Relaxed structures from a DFT study of Re on Zn's site in ZnInGaO4 (R3m)

They can include metastable forms and reference structures, such as a clean host or a free molecule. Learned potentials proposed many of the starting structures, and made any amorphous part.

A periodic cell (Ga9In9O36ReZn8, charge +3, atomic moments summing to 1.9 μB), relaxed in r2SCAN:
63
Lattice="-4.966 -8.6013 0 4.966 -8.6013 0 -1.6553 -4.7785 8.5883" pbc="T T T"
Zn -3.209 -5.678 0.011
Zn -1.653 -2.984 0.011
Re 0.008 -17.206 0.121
O -0.012 -15.372 0.435
O 3.374 -9.506 0.433
O -3.369 -9.522 0.454
O 1.645 -6.684 0.548
O -1.647 -12.414 0.561
O 1.629 -12.41 0.564
O -0.006 -9.571 0.561
O -1.63 -6.692 0.56
O 0.014 -3.845 0.56
O 0.004 -17.206 2.285
O -1.615 -14.352 2.418
O 1.619 -14.356 2.414
O -3.312 -11.428 2.444
O 3.311 -11.426 2.413
O -1.69 -8.619 2.446
O 1.689 -8.627 2.416
Ga -1.649 -12.422 2.527
Ga 1.649 -12.42 2.532
Ga 0.001 -9.563 2.527
Ga -1.653 -6.692 2.531
Ga 1.666 -6.696 2.511
O 0.005 -5.737 2.546
Ga 0.003 -3.823 2.531
O 0.005 -11.47 2.553
Ga -0.005 -15.257 2.651
Ga -3.278 -9.575 2.681
Ga 3.277 -9.569 2.651
O -3.268 -15.317 4.441
O -1.608 -18.124 4.511
O -0.005 -15.352 4.511
O 1.717 -12.46 4.48
O -5.002 -12.405 4.483
O -1.691 -12.447 4.459
O -3.364 -9.526 4.54
O 0.002 -9.514 4.46
O -1.69 -6.667 4.483
In -0.006 -11.464 5.48
In 0.033 -5.753 5.453
In 1.629 -14.35 5.556
In -1.673 -14.337 5.566
In -3.32 -11.478 5.58
In 3.31 -11.437 5.556
In -1.651 -8.587 5.58
In 1.648 -8.586 5.568
In -0.009 -17.199 5.699
O -1.681 -16.231 6.633
O -3.349 -13.393 6.605
O 0.001 -13.369 6.59
O -1.651 -10.514 6.583
O 1.647 -10.519 6.591
O -0.007 -7.604 6.607
O -4.982 -10.54 6.658
O -3.296 -7.618 6.658
O -1.65 -4.782 6.76
Zn -3.218 -13.338 8.548
Zn -0.117 -13.322 8.535
Zn -1.651 -10.516 8.544
Zn 1.546 -10.441 8.535
Zn 0.009 -7.747 8.55
Zn -1.667 -16.242 8.583

A periodic cell (Ga9In9O36ReZn8, charge +1), relaxed in r2SCAN:
63
Lattice="-4.966 -8.6013 0 4.966 -8.6013 0 -1.6553 -4.7785 8.5883" pbc="T T T"
Zn 1.671 -14.315 0.061
Zn 3.304 -11.491 0.062
Re -4.862 -8.658 0.11
O -3.258 -9.593 0.162
O -1.65 -12.446 0.549
O 1.619 -12.402 0.542
O 0.02 -9.55 0.549
O -0.094 -15.375 0.555
O 3.339 -9.433 0.558
O -1.651 -6.688 0.558
O 1.633 -6.679 0.563
O 0.001 -3.834 0.558
O 0.072 -17.243 2.292
O 1.622 -14.333 2.421
O -3.313 -11.382 2.412
O 3.295 -11.439 2.419
O -1.731 -8.642 2.412
O -1.658 -14.321 2.504
Ga -1.659 -12.408 2.518
Ga 1.644 -12.415 2.524
O -0.002 -11.466 2.517
Ga -0.016 -9.56 2.517
O 1.643 -8.607 2.505
Ga -1.673 -6.697 2.526
Ga 1.645 -6.684 2.523
O -0.018 -5.725 2.54
Ga -0.001 -3.805 2.526
Ga -0.02 -15.267 2.612
Ga 3.282 -9.55 2.61
Ga -3.3 -9.563 2.754
O -1.687 -12.398 4.449
O -0.039 -9.542 4.449
O -1.59 -18.142 4.497
O 0.018 -15.356 4.498
O -3.294 -15.302 4.461
O -4.962 -12.382 4.465
O 1.697 -12.447 4.468
O -1.69 -6.714 4.465
O -3.355 -9.53 4.593
In -1.649 -14.327 5.517
In -0.008 -11.464 5.493
In 1.652 -8.612 5.517
In 0.019 -5.747 5.503
In 1.661 -14.344 5.57
In -3.314 -11.472 5.618
In 3.322 -11.469 5.57
In -1.653 -8.596 5.619
In -0.011 -17.195 5.723
O -1.692 -16.226 6.616
O -3.284 -13.379 6.576
O 0.004 -13.369 6.579
O -1.644 -10.519 6.619
O 1.649 -10.521 6.579
O 0.015 -7.671 6.577
O -1.626 -4.795 6.647
O -4.991 -10.537 6.69
O -3.301 -7.611 6.691
Zn -3.205 -13.329 8.53
Zn -0.045 -13.327 8.535
Zn 1.583 -10.5 8.535
Zn 0.008 -7.768 8.531
Zn -1.688 -16.228 8.57
Zn -1.665 -10.513 8.575

A periodic cell (Ga9In9O36ReZn8, charge +1, atomic moments summing to 1.7 μB), relaxed in r2SCAN:
63
Lattice="-4.966 -8.6013 0 4.966 -8.6013 0 -1.6553 -4.7785 8.5883" pbc="T T T"
Zn -3.27 -5.707 0.021
Zn -1.666 -2.941 0.012
Re -4.942 -8.676 0.144
O -3.286 -9.526 0.424
O 3.301 -9.495 0.433
O -0.023 -15.376 0.526
O 1.646 -6.677 0.549
O -1.639 -12.421 0.553
O 1.628 -12.416 0.556
O 0.001 -9.557 0.555
O -1.639 -6.68 0.555
O 0.01 -3.823 0.552
O 0.008 -17.246 2.296
O 1.636 -14.337 2.442
O -3.31 -11.426 2.442
O 3.306 -11.428 2.415
O -1.64 -14.331 2.461
Ga -1.649 -12.413 2.524
Ga 1.651 -12.416 2.531
O 0.005 -11.46 2.533
Ga 0.002 -9.553 2.527
O -1.684 -8.612 2.46
O 1.679 -8.612 2.452
Ga -1.655 -6.683 2.529
Ga 1.658 -6.683 2.516
O 0.001 -5.724 2.531
Ga 0.001 -3.811 2.528
Ga -0.006 -15.265 2.609
Ga 3.277 -9.568 2.638
Ga -3.277 -9.571 2.668
O -1.616 -18.145 4.513
O 0.001 -15.354 4.49
O -3.292 -15.313 4.451
O -4.991 -12.4 4.475
O -1.685 -12.424 4.454
O 1.698 -12.443 4.476
O -3.356 -9.534 4.534
O -0.001 -9.526 4.463
O -1.681 -6.689 4.475
In -1.667 -14.337 5.535
In -0.006 -11.463 5.495
In 0.013 -5.747 5.488
In 1.639 -14.35 5.561
In -3.317 -11.475 5.579
In 3.309 -11.468 5.59
In -1.652 -8.593 5.582
In 1.65 -8.595 5.565
In -0.01 -17.205 5.681
O -1.679 -16.229 6.624
O -3.325 -13.389 6.589
O -0.015 -13.369 6.575
O -1.651 -10.514 6.596
O 1.644 -10.518 6.603
O -0.001 -7.626 6.608
O -4.978 -10.539 6.659
O -3.302 -7.636 6.652
O -1.653 -4.806 6.687
Zn -3.215 -13.325 8.533
Zn -0.095 -13.32 8.525
Zn -1.661 -16.231 8.576
Zn -1.653 -10.502 8.554
Zn 1.592 -10.473 8.554
Zn 0.019 -7.728 8.554

A periodic cell (Ga9In9O36ReZn8, charge +5), relaxed in r2SCAN:
63
Lattice="-4.966 -8.6013 0 4.966 -8.6013 0 -1.6553 -4.7785 8.5883" pbc="T T T"
Zn -0.022 -11.449 0.049
Zn -3.155 -5.649 0.059
Zn -1.647 -3.042 0.059
O -0.006 -15.475 0.293
O -3.444 -9.474 0.313
O 3.472 -9.45 0.292
O -1.661 -12.394 0.589
O 1.624 -12.402 0.6
O -0.025 -9.558 0.591
O -1.601 -6.689 0.593
O 1.628 -6.668 0.562
O 0.028 -3.868 0.594
O 0.014 -17.206 2.256
O -1.555 -14.378 2.342
O 1.748 -8.658 2.343
O 1.58 -14.389 2.395
O -3.316 -11.37 2.439
O 3.325 -11.367 2.394
O -1.739 -8.639 2.443
Ga -1.646 -12.418 2.548
Ga -1.659 -6.706 2.548
Ga 1.704 -6.712 2.502
Ga 0.016 -3.806 2.548
Ga 1.65 -12.413 2.552
O 0.009 -11.466 2.6
Ga 0.005 -9.557 2.551
O 0.022 -5.743 2.668
Ga -0.009 -15.287 2.772
Ga -3.298 -9.56 2.834
Ga 3.307 -9.543 2.776
O -3.176 -15.364 4.421
O -1.706 -12.474 4.47
O 1.754 -12.476 4.494
O -5.007 -12.374 4.502
O 0.023 -9.48 4.473
O -1.716 -6.672 4.502
O -1.581 -18.078 4.592
O -0.027 -15.391 4.589
O -3.384 -9.51 4.654
In 0.098 -5.787 5.269
In 1.588 -14.377 5.522
In -0.007 -11.459 5.461
In 3.317 -11.385 5.524
In -1.668 -14.335 5.632
In -3.314 -11.485 5.632
In -1.639 -8.582 5.632
In 1.652 -8.581 5.635
In 0.001 -17.197 5.846
O -3.39 -13.417 6.603
O 0.031 -13.357 6.609
O -1.63 -10.522 6.593
O 1.657 -10.543 6.609
O -0.004 -7.549 6.606
O -1.69 -16.22 6.697
O -4.999 -10.577 6.724
O -3.267 -7.576 6.726
O -1.633 -4.789 6.794
Zn -3.174 -13.304 8.531
Zn -0.183 -13.285 8.54
Zn -1.648 -10.515 8.535
Zn 1.488 -10.395 8.539
Zn 0.004 -7.798 8.533
Re -6.6 -13.386 8.566

A periodic cell (Ga9In9O36ReZn8, charge +2, atomic moments summing to 1 μB), relaxed in r2SCAN:
63
Lattice="-4.966 -8.6013 0 4.966 -8.6013 0 -1.6553 -4.7785 8.5883" pbc="T T T"
Zn -3.268 -5.706 0.018
Zn -1.669 -2.94 0.01
Re -4.941 -8.67 0.146
O -3.287 -9.527 0.44
O 3.303 -9.492 0.448
O -0.023 -15.372 0.536
O -1.639 -12.422 0.556
O 1.627 -12.417 0.558
O 0 -9.555 0.558
O -1.641 -6.681 0.557
O 1.644 -6.677 0.551
O 0.008 -3.82 0.554
O 0.011 -17.246 2.299
O 1.638 -14.337 2.447
O -3.31 -11.431 2.447
O 3.306 -11.431 2.42
O -1.639 -14.334 2.465
Ga -1.648 -12.416 2.524
Ga 1.651 -12.417 2.532
O 0.006 -11.462 2.534
Ga 0.003 -9.554 2.527
O -1.68 -8.611 2.466
O 1.681 -8.612 2.458
Ga -1.654 -6.683 2.53
Ga 1.658 -6.684 2.516
O 0.002 -5.725 2.53
Ga 0.001 -3.813 2.528
Ga -0.004 -15.264 2.606
Ga 3.278 -9.569 2.634
Ga -3.274 -9.575 2.656
O -1.617 -18.145 4.51
O 0.001 -15.353 4.487
O -3.294 -15.311 4.452
O -4.991 -12.402 4.475
O -1.683 -12.424 4.455
O 1.697 -12.443 4.477
O -3.355 -9.535 4.526
O 0 -9.529 4.463
O -1.679 -6.688 4.476
In -1.668 -14.336 5.532
In -0.006 -11.463 5.496
In 0.011 -5.746 5.489
In 1.64 -14.349 5.558
In -3.317 -11.474 5.573
In 3.308 -11.468 5.586
In -1.653 -8.594 5.576
In 1.649 -8.595 5.561
In -0.01 -17.205 5.673
O -1.679 -16.229 6.621
O -3.327 -13.387 6.588
O -0.015 -13.371 6.574
O -1.654 -10.513 6.595
O 1.646 -10.517 6.602
O -3.304 -7.634 6.649
O -0.003 -7.626 6.607
O -4.979 -10.538 6.655
O -1.656 -4.803 6.686
Zn -3.216 -13.325 8.533
Zn -0.094 -13.321 8.525
Zn -1.662 -16.23 8.575
Zn -1.655 -10.501 8.555
Zn 1.59 -10.473 8.553
Zn 0.019 -7.729 8.553

A periodic cell (Ga9In9O36ReZn8, charge +4, atomic moments summing to 0.9 μB), relaxed in r2SCAN:
63
Lattice="-4.966 -8.6013 0 4.966 -8.6013 0 -1.6553 -4.7785 8.5883" pbc="T T T"
Zn -0.019 -11.451 0.026
Re -4.922 -8.634 0.062
Zn -3.203 -5.676 0.068
Zn -1.653 -2.988 0.065
O -3.389 -9.493 0.285
O -0.048 -15.451 0.403
O 3.412 -9.42 0.369
O -1.651 -12.412 0.577
O 1.622 -12.403 0.588
O -0.006 -9.559 0.58
O -1.608 -6.686 0.59
O 1.628 -6.669 0.564
O 0.022 -3.859 0.589
O 0.046 -17.237 2.274
O -1.578 -14.364 2.383
O 1.606 -14.372 2.395
O -3.311 -11.38 2.431
O 3.322 -11.394 2.388
O -1.728 -8.637 2.437
O 1.728 -8.645 2.382
Ga -1.646 -12.418 2.537
Ga 1.65 -12.415 2.55
Ga 0.006 -9.555 2.542
Ga -1.653 -6.702 2.55
Ga 1.692 -6.705 2.509
Ga 0.015 -3.809 2.55
O 0.008 -11.464 2.588
O 0.016 -5.737 2.647
Ga 0.003 -15.284 2.705
Ga 3.305 -9.558 2.72
Ga -3.279 -9.571 2.824
O -3.214 -15.345 4.43
O -0.004 -15.379 4.547
O -1.708 -12.454 4.462
O 1.744 -12.467 4.49
O -5.001 -12.374 4.501
O 0.007 -9.486 4.467
O -1.71 -6.677 4.502
O -1.584 -18.107 4.558
O -3.37 -9.518 4.644
In 0.069 -5.769 5.343
In -0.007 -11.458 5.462
In 1.612 -14.359 5.557
In -1.668 -14.337 5.59
In -3.317 -11.484 5.635
In 3.316 -11.414 5.569
In -1.64 -8.579 5.635
In 1.654 -8.581 5.602
In -0.006 -17.195 5.8
O -3.369 -13.41 6.602
O 0.005 -13.358 6.592
O -1.633 -10.52 6.596
O 1.644 -10.523 6.598
O -0.001 -7.568 6.609
O -1.687 -16.219 6.67
O -4.993 -10.558 6.721
O -3.282 -7.588 6.719
O -1.659 -4.774 6.796
Zn -3.173 -13.309 8.535
Zn -0.131 -13.301 8.539
Zn -1.649 -10.512 8.54
Zn 1.533 -10.439 8.544
Zn 0.01 -7.791 8.541

A periodic cell (Ga25In25O100ReZn24, charge +3, atomic moments summing to 1.9 μB), relaxed in r2SCAN:
175
Lattice="-8.2766 -4.7785 8.5883 0 9.557 8.5883 -8.2766 4.7785 -8.5883" pbc="T T T"
Re -8.284 4.785 -8.486
O -8.281 4.783 -6.306
Ga -9.967 3.808 -5.907
Ga -6.595 3.809 -5.907
Ga -8.28 6.731 -5.906
O -9.882 3.855 -4.046
O -6.679 3.858 -4.045
O -8.278 6.633 -4.046
In -13.236 1.923 -3.067
In -3.327 1.922 -3.075
In -8.281 10.504 -3.066
In -9.928 1.904 -2.977
In -6.631 1.904 -2.982
In -11.597 4.794 -2.981
In -4.963 4.793 -2.982
In -9.949 7.649 -2.981
In -6.612 7.649 -2.977
In -8.28 4.782 -2.848
O -11.595 2.869 -1.967
O -4.965 2.868 -1.968
O -8.28 8.61 -1.967
O -8.279 2.844 -1.92
O -9.958 5.751 -1.922
O -6.601 5.75 -1.92
Zn -13.104 0.05 -0.068
Zn -3.468 0.064 -0.071
Zn -1.788 2.974 -0.071
Zn -6.592 11.329 -0.066
Zn -11.566 2.884 0.007
Zn -4.998 2.887 0.006
Zn -14.79 2.964 -0.049
Zn -8.279 8.577 0.007
Zn -9.959 11.331 -0.048
Zn -8.28 2.857 0.055
Zn -9.947 5.745 0.054
Zn -6.613 5.745 0.055
O -13.25 1.905 0.547
O -3.311 1.913 0.55
O -8.272 10.526 0.547
O -9.946 1.894 0.561
O -6.614 1.895 0.562
O -11.613 4.782 0.561
O -8.28 4.782 0.556
O -4.947 4.783 0.562
O -9.946 7.669 0.562
O -6.612 7.669 0.561
O -13.286 -0.025 2.438
O -3.273 -0.023 2.436
O -14.945 2.845 2.419
O -1.616 2.849 2.437
O -9.935 11.523 2.418
O -6.62 11.521 2.437
Ga -11.585 -0.964 2.528
Ga -8.278 -0.954 2.524
Ga -4.973 -0.964 2.53
O -9.941 -0.006 2.51
O -6.616 -0.005 2.509
Ga -13.253 1.907 2.53
Ga -9.938 1.909 2.528
Ga -6.619 1.909 2.53
Ga -3.305 1.909 2.531
O -11.607 2.859 2.499
O -8.279 2.864 2.492
O -4.951 2.86 2.502
Ga -14.907 4.79 2.529
Ga -11.594 4.779 2.529
Ga -8.278 4.781 2.529
Ga -4.962 4.779 2.53
Ga -1.651 4.791 2.53
O -13.254 5.733 2.512
O -9.938 5.739 2.492
O -6.618 5.74 2.492
O -3.303 5.734 2.509
Ga -13.244 7.648 2.523
Ga -3.312 7.648 2.524
Ga -9.934 7.653 2.529
Ga -6.621 7.654 2.528
O -11.59 8.614 2.512
O -8.278 8.625 2.499
O -4.965 8.615 2.51
Ga -11.601 10.517 2.529
Ga -8.277 10.526 2.53
Ga -4.956 10.517 2.528
O -11.625 -0.931 4.472
O -8.279 -0.924 4.472
O -4.936 -0.933 4.474
O -13.281 1.898 4.466
O -9.941 1.924 4.468
O -6.62 1.921 4.47
O -3.28 1.895 4.468
O -14.903 4.74 4.471
O -1.659 4.744 4.475
O -11.586 4.773 4.469
O -8.28 4.782 4.467
O -4.972 4.774 4.47
O -13.219 7.633 4.47
O -9.924 7.65 4.469
O -6.635 7.649 4.468
O -3.338 7.634 4.472
O -11.554 10.539 4.471
O -5.005 10.535 4.472
O -8.283 10.555 4.466
In -8.278 -2.817 5.504
In -9.94 0.026 5.529
In -6.621 0.023 5.537
In -11.587 2.872 5.542
In -8.281 2.879 5.544
In -4.972 2.872 5.541
In -13.23 5.724 5.529
In -9.927 5.733 5.545
In -6.632 5.734 5.543
In -3.329 5.724 5.537
In -14.862 8.582 5.492
In -11.57 8.598 5.528
In -8.279 8.601 5.541
In -4.991 8.597 5.529
In -1.698 8.58 5.504
O -9.939 -1.907 6.586
O -6.625 -1.908 6.598
O -11.581 0.969 6.617
O -8.281 0.962 6.601
O -4.978 0.97 6.619
O -13.233 3.832 6.617
O -9.936 3.826 6.606
O -6.624 3.826 6.604
O -3.328 3.829 6.619
O -14.9 6.695 6.587
O -11.588 6.692 6.598
O -8.28 6.694 6.606
O -4.973 6.693 6.601
O -1.658 6.694 6.599
O -9.933 9.546 6.617
O -6.629 9.548 6.618
O -13.246 9.56 6.586
O -3.317 9.563 6.586
Zn -11.59 0.988 8.587
Zn -8.28 0.999 8.56
Zn -4.972 0.986 8.587
Zn -13.221 3.819 8.588
Zn -9.925 3.83 8.566
Zn -6.632 3.83 8.563
Zn -3.337 3.817 8.588
Zn -11.552 6.671 8.556
Zn -8.278 6.682 8.565
Zn -5.005 6.673 8.559
Zn -9.915 9.544 8.587
Zn -6.649 9.546 8.587
O -8.292 -2.936 9.002
O -14.968 8.646 9.004
O -1.601 8.653 9.001
O -9.919 0.022 9.149
O -6.642 0.023 9.148
O -13.22 5.748 9.149
O -3.339 5.744 9.148
O -11.586 8.579 9.149
O -4.977 8.581 9.149
O -11.573 2.883 9.155
O -8.278 2.884 9.159
O -4.987 2.882 9.156
O -9.923 5.73 9.158
O -6.636 5.728 9.158
O -8.281 8.583 9.154
O -8.279 0.974 11.132
Ga -8.278 2.881 11.116
O -9.933 3.825 11.136
O -6.624 3.825 11.144
Ga -9.922 5.73 11.117
Ga -6.633 5.731 11.116
O -11.574 6.684 11.134
O -8.278 6.692 11.136
O -4.982 6.685 11.132
O -8.283 2.897 13.1
O -9.91 5.723 13.101
O -6.649 5.727 13.1
O -8.28 4.783 15.337

A periodic cell (Ga25In25O100ReZn24, charge +2, atomic moments summing to 1 μB), relaxed in r2SCAN:
175
Lattice="-8.2766 -4.7785 8.5883 0 9.557 8.5883 -8.2766 4.7785 -8.5883" pbc="T T T"
Re -8.264 4.711 -8.441
O -8.268 4.74 -6.285
Ga -8.277 6.727 -5.978
Ga -9.966 3.809 -5.95
Ga -6.585 3.806 -5.932
O -9.89 3.847 -4.067
O -6.662 3.847 -4.055
O -8.277 6.638 -4.085
In -13.237 1.917 -3.06
In -3.322 1.917 -3.061
In -8.28 10.503 -3.053
In -9.927 1.907 -2.993
In -6.629 1.904 -2.988
In -11.596 4.789 -2.997
In -4.959 4.789 -2.988
In -9.944 7.646 -3.011
In -6.614 7.646 -3.008
In -8.279 4.784 -2.895
O -11.587 2.87 -1.971
O -4.968 2.869 -1.968
O -8.279 8.594 -1.977
O -8.279 2.852 -1.934
O -9.95 5.748 -1.939
O -6.607 5.749 -1.936
Zn -13.112 0.049 -0.062
Zn -3.436 0.05 -0.056
Zn -14.835 2.922 -0.025
Zn -11.569 2.882 0.003
Zn -8.279 2.86 0.042
Zn -4.99 2.883 0.006
Zn -1.73 2.927 -0.033
Zn -9.944 5.744 0.036
Zn -6.616 5.743 0.039
Zn -8.279 8.585 -0.005
Zn -9.964 11.363 -0.033
Zn -6.59 11.352 -0.046
O -8.276 10.524 0.543
O -13.244 1.91 0.554
O -9.941 1.896 0.56
O -6.617 1.896 0.56
O -3.315 1.914 0.555
O -11.604 4.782 0.56
O -8.28 4.783 0.555
O -4.954 4.783 0.56
O -9.941 7.664 0.559
O -6.617 7.664 0.56
O -9.936 11.505 2.431
O -6.617 11.507 2.438
Ga -11.579 -0.964 2.532
Ga -8.277 -0.961 2.534
Ga -4.975 -0.963 2.533
O -13.264 -0.018 2.466
O -9.933 -0.006 2.515
O -6.621 -0.006 2.515
O -3.293 -0.015 2.469
Ga -13.243 1.912 2.531
Ga -9.934 1.908 2.529
Ga -6.622 1.907 2.53
Ga -3.313 1.914 2.53
O -14.91 2.864 2.473
O -11.594 2.862 2.503
O -8.278 2.865 2.49
O -4.963 2.864 2.503
O -1.644 2.866 2.476
Ga -14.9 4.789 2.533
Ga -11.591 4.779 2.528
Ga -8.278 4.78 2.527
Ga -4.964 4.78 2.529
Ga -1.654 4.791 2.533
O -13.248 5.734 2.51
O -9.935 5.738 2.492
O -6.621 5.739 2.492
O -3.307 5.736 2.509
Ga -13.245 7.647 2.527
Ga -3.309 7.648 2.529
Ga -9.932 7.651 2.526
Ga -6.622 7.652 2.526
O -11.589 8.608 2.514
O -8.277 8.621 2.5
O -4.965 8.608 2.514
Ga -11.598 10.513 2.529
Ga -8.276 10.524 2.525
Ga -4.956 10.513 2.528
O -8.279 -0.951 4.486
O -11.613 -0.941 4.479
O -4.946 -0.942 4.481
O -13.262 1.896 4.473
O -9.936 1.917 4.473
O -6.623 1.915 4.474
O -3.297 1.898 4.472
O -14.899 4.755 4.479
O -11.583 4.773 4.471
O -8.279 4.778 4.469
O -4.973 4.774 4.472
O -1.659 4.758 4.481
O -13.23 7.635 4.476
O -9.923 7.646 4.468
O -6.635 7.647 4.468
O -3.326 7.637 4.479
O -11.555 10.533 4.469
O -8.278 10.547 4.464
O -5.002 10.533 4.471
In -8.28 -2.857 5.55
In -9.933 0.011 5.543
In -6.625 0.01 5.547
In -11.583 2.869 5.546
In -8.279 2.872 5.548
In -4.975 2.868 5.546
In -13.231 5.725 5.538
In -9.927 5.731 5.546
In -6.63 5.732 5.546
In -3.326 5.726 5.544
In -14.881 8.586 5.524
In -11.572 8.596 5.527
In -8.279 8.599 5.542
In -4.985 8.596 5.529
In -1.678 8.586 5.533
O -9.938 -1.913 6.609
O -6.623 -1.916 6.616
O -11.579 0.965 6.621
O -8.281 0.96 6.61
O -4.977 0.964 6.619
O -13.233 3.823 6.614
O -9.933 3.824 6.611
O -6.626 3.825 6.609
O -3.324 3.822 6.615
O -14.895 6.682 6.6
O -11.583 6.689 6.602
O -8.279 6.69 6.609
O -4.976 6.691 6.605
O -1.66 6.682 6.609
O -9.928 9.548 6.612
O -6.631 9.547 6.615
O -13.228 9.559 6.585
O -3.331 9.561 6.588
Zn -11.582 0.972 8.59
Zn -8.279 0.986 8.572
Zn -4.976 0.97 8.588
Zn -13.225 3.809 8.582
Zn -9.926 3.826 8.574
Zn -6.629 3.826 8.572
Zn -3.332 3.812 8.583
Zn -11.555 6.674 8.563
Zn -8.278 6.681 8.573
Zn -5.001 6.675 8.566
Zn -9.911 9.546 8.584
Zn -6.643 9.545 8.586
O -14.881 8.636 9.021
O -1.667 8.652 9.041
O -8.288 -2.945 9.13
O -6.64 0.007 9.149
O -13.217 5.733 9.147
O -3.34 5.734 9.148
O -9.918 0.009 9.15
O -11.576 2.874 9.154
O -8.277 2.878 9.157
O -4.981 2.872 9.153
O -9.924 5.729 9.157
O -6.632 5.727 9.157
O -11.575 8.582 9.15
O -8.278 8.585 9.156
O -4.979 8.584 9.152
O -8.277 0.966 11.122
Ga -8.277 2.874 11.12
O -9.931 3.824 11.122
O -6.622 3.823 11.125
Ga -9.924 5.729 11.122
Ga -6.631 5.729 11.122
O -11.577 6.685 11.125
O -8.277 6.686 11.121
O -4.978 6.684 11.128
O -8.281 2.875 13.088
O -9.922 5.725 13.093
O -6.638 5.727 13.093
O -8.28 4.757 15.281

A periodic cell (Ga25In25O100ReZn24, charge +4, atomic moments summing to 0.9 μB), relaxed in r2SCAN:
175
Lattice="-8.2766 -4.7785 8.5883 0 9.557 8.5883 -8.2766 4.7785 -8.5883" pbc="T T T"
O -8.247 4.732 -6.317
Ga -8.275 6.698 -5.854
Ga -9.941 3.813 -5.807
Ga -6.597 3.807 -5.754
O -9.865 3.861 -3.977
O -8.282 6.599 -4.01
O -6.686 3.857 -3.94
In -13.232 1.924 -3.088
In -3.335 1.923 -3.082
In -8.283 10.496 -3.074
In -9.954 7.644 -2.958
In -6.612 7.644 -2.962
In -9.928 1.895 -2.937
In -6.635 1.89 -2.916
In -11.605 4.796 -2.939
In -4.954 4.797 -2.915
In -8.284 4.784 -2.739
O -11.61 2.857 -1.95
O -8.283 8.615 -1.959
O -8.287 2.825 -1.87
O -4.95 2.854 -1.94
O -9.976 5.761 -1.88
O -6.593 5.766 -1.875
Zn -13.025 0.099 -0.101
Zn -3.496 0.083 -0.084
Zn -14.756 2.981 -0.073
Zn -1.804 2.972 -0.072
Zn -9.969 11.282 -0.061
Zn -6.587 11.261 -0.083
Zn -11.559 2.89 0.023
Zn -4.999 2.885 0.03
Zn -8.282 8.57 0.014
Re -8.257 14.296 0.034
Zn -8.283 2.845 0.104
Zn -9.956 5.749 0.096
Zn -6.609 5.75 0.098
O -8.275 10.53 0.549
O -13.254 1.91 0.555
O -9.958 1.879 0.572
O -6.607 1.879 0.572
O -3.309 1.909 0.56
O -11.627 4.78 0.57
O -8.283 4.781 0.562
O -4.938 4.779 0.57
O -9.951 7.682 0.57
O -6.612 7.682 0.572
O -13.335 -0.046 2.403
O -3.228 -0.043 2.42
O -14.966 2.825 2.416
O -1.591 2.822 2.427
O -9.931 11.561 2.387
O -6.626 11.572 2.395
Ga -11.598 -0.967 2.535
Ga -8.279 -0.953 2.524
Ga -4.96 -0.967 2.535
O -9.952 -0.014 2.518
O -6.607 -0.013 2.516
Ga -13.267 1.897 2.542
Ga -9.946 1.903 2.537
Ga -6.616 1.903 2.536
Ga -3.294 1.898 2.541
O -11.622 2.849 2.508
O -8.282 2.858 2.487
O -4.941 2.85 2.51
Ga -14.915 4.782 2.534
Ga -11.602 4.774 2.535
Ga -8.281 4.78 2.537
Ga -4.96 4.775 2.535
Ga -1.645 4.78 2.535
O -13.265 5.725 2.512
O -9.944 5.741 2.487
O -6.619 5.742 2.488
O -3.296 5.726 2.508
Ga -13.241 7.643 2.519
Ga -3.317 7.643 2.52
Ga -9.936 7.66 2.533
Ga -6.625 7.661 2.534
O -11.592 8.621 2.515
O -8.281 8.644 2.507
O -4.967 8.621 2.52
Ga -11.6 10.523 2.532
Ga -8.277 10.544 2.539
Ga -4.961 10.524 2.534
O -11.649 -0.92 4.478
O -8.281 -0.904 4.469
O -4.921 -0.921 4.477
O -13.291 1.874 4.476
O -9.944 1.922 4.473
O -6.623 1.922 4.472
O -3.274 1.882 4.476
O -14.903 4.725 4.476
O -1.664 4.726 4.479
O -11.586 4.768 4.471
O -8.284 4.779 4.469
O -4.979 4.77 4.471
O -13.197 7.616 4.464
O -9.922 7.645 4.47
O -6.642 7.645 4.471
O -3.361 7.616 4.465
O -11.532 10.547 4.47
O -5.033 10.546 4.475
O -8.278 10.578 4.473
In -14.834 8.562 5.438
In -8.285 -2.791 5.468
In -9.944 0.027 5.534
In -6.621 0.029 5.537
In -11.591 2.87 5.542
In -4.976 2.87 5.541
In -13.227 5.714 5.532
In -6.636 5.73 5.55
In -3.339 5.714 5.537
In -11.561 8.594 5.524
In -8.283 8.598 5.538
In -5.001 8.592 5.527
In -1.732 8.564 5.46
In -8.283 2.876 5.551
In -9.931 5.731 5.551
O -9.938 -1.912 6.587
O -6.63 -1.915 6.59
O -11.568 0.975 6.638
O -8.284 0.959 6.605
O -4.992 0.972 6.632
O -13.232 3.829 6.625
O -9.939 3.824 6.608
O -6.628 3.824 6.606
O -3.336 3.828 6.627
O -14.904 6.704 6.583
O -11.593 6.692 6.603
O -8.284 6.691 6.608
O -4.976 6.69 6.603
O -1.661 6.7 6.597
O -9.933 9.534 6.629
O -6.633 9.527 6.634
O -13.248 9.559 6.567
O -3.323 9.557 6.576
Zn -11.576 0.982 8.609
Zn -8.283 1 8.557
Zn -4.987 0.986 8.601
Zn -13.213 3.805 8.593
Zn -9.924 3.829 8.561
Zn -6.638 3.83 8.555
Zn -3.35 3.812 8.595
Zn -11.55 6.667 8.555
Zn -8.28 6.673 8.562
Zn -5.01 6.67 8.555
Zn -9.903 9.531 8.599
Zn -6.647 9.529 8.604
O -14.971 8.691 8.81
O -1.576 8.722 8.903
O -8.303 -3.02 8.98
O -9.906 0.006 9.159
O -6.656 0.013 9.157
O -11.565 2.881 9.16
O -8.279 2.883 9.168
O -5.001 2.883 9.162
O -13.215 5.74 9.157
O -9.924 5.727 9.167
O -6.637 5.724 9.168
O -3.348 5.745 9.156
O -11.584 8.573 9.157
O -8.278 8.569 9.164
O -4.965 8.573 9.159
Ga -8.281 2.879 11.117
Ga -9.925 5.728 11.117
Ga -6.636 5.729 11.116
O -8.28 0.976 11.154
O -9.936 3.822 11.169
O -6.624 3.822 11.185
O -11.576 6.682 11.153
O -8.281 6.69 11.168
O -4.987 6.681 11.156
O -8.287 2.901 13.117
O -9.911 5.718 13.113
O -6.66 5.72 13.114
O -8.308 4.8 15.358
